Rb2CuBr7 (I4/mmm)

This crystal was built from Rb2AuBr7 (I4/mmm) by replacing Au by Cu.

Method
VASP relaxed the cell in HSE06, with PBE PAW potentials (Cu, Br, Rb_sv), a 500 eV cutoff, Gaussian smearing of 0.02 eV, 25% exact exchange screened at 0.2 1/Å, and energies, forces and stresses corrected to twice the k-points along each axis by r2SCAN's change. That geometry also served for G0W0@PBE (VASP).

Computing times, on virtual CPUs of a shared Intel Xeon server
Method | k-points | One run
HSE06 (VASP) | 2×2×2 | not given
r2SCAN (VASP) | 4×4×4 | not given
rSCAN (GPAW) | 4×4×4 | 5.7 min on 4 CPUs
MS-PBEl (VASP) | 4×4×4 | not given
M06-SX (VASP) | 2×2×2 | not given
G0W0@PBE (VASP) | 2×2×2 | not given
evGW0@PBEsol (VASP) | 2×2×2 | not given
One run is the wall time to compute the 10-atom cell from scratch, at fixed geometry with those k-points, plus any analysis of its bands, orbitals and charges, which differs between methods. Semilocal runs correct the energies, forces and stresses of HSE06 (VASP) and M06-SX (VASP) for a coarse k-mesh, and a single run's time leaves them out.

A machine-learned potential finds that this structure, once disturbed, distorts and gains at least 21 meV per atom. The G0W0@PBE gap is rough, as its basis and k-mesh aren't fully converged. The formation energy's elemental references include the Br2 molecule. The HSE06 k-mesh is coarse, which can put its gap about 0.05 eV off.

Properties
Property | Method and value
Band gap (eV) | HSE06 gives 1.31, G0W0@PBE gives 1.78
Formation energy (eV/atom) | HSE06 gives −0.911
Volume per atom (Å³) | HSE06 gives 35.76
Harmonic-mean electron mass (m_e) | HSE06 gives 0.388

In HSE06 the gap is nearly direct; the conduction edge is mainly Br p and Cu d. The self-consistent evGW0@PBEsol in the program VASP gives a band gap of 1.99 eV. PBEsol in the program VASP disagrees on the harmonic-mean electron mass, giving 0.157 m_e. Local-orbital vdW-DF-C09 in the program SIESTA disagrees on the band gap, giving 0.27 eV.

Stability
At 0 K, the machine-learned potential PET-MAD-S 1.6 finds a vibration that is very soft or unstable.

Structure
data_Rb2CuBr7
_symmetry_space_group_name_H-M 'I4/mmm'
_symmetry_Int_Tables_number 139
_cell_length_a 7.924
_cell_length_b 7.924
_cell_length_c 11.39
_cell_angle_alpha 90
_cell_angle_beta 90
_cell_angle_gamma 90
loop_
_atom_site_label
_atom_site_fract_x
_atom_site_fract_y
_atom_site_fract_z
Br1 0 0 0.5
Br2 0 0 0.2788
Br3 0.2076 0.2076 0
Rb1 0 0.5 0.25
Cu1 0 0 0